Relaxed structures: Ti8Si7Ge

In Ti8Si7Ge, every Ti atom was replaced by Zr or Hf. Each began in the structure of Ti8Si7Ge, and the atoms and the lattice relaxed within its symmetry.

Hf8Si7Ge (Fmmm), held on the lattice of Ti8Si7Ge, relaxed in PBEsol (VASP):
{"group": "Fmmm", "cell": {"a": 7.241, "b": 8.331, "c": 15.161}, "sites": [["Ge", "4a", 0, 0, 0], ["Hf", "16m", 0, 0.2499, 0.3746], ["Hf", "16n", 0.2481, 0, 0.3739], ["Si", "4b", 0, 0, 0.5], ["Si", "8e", 0.25, 0.25, 0], ["Si", "8f", 0.25, 0.25, 0.25], ["Si", "8i", 0, 0, 0.2494]]}
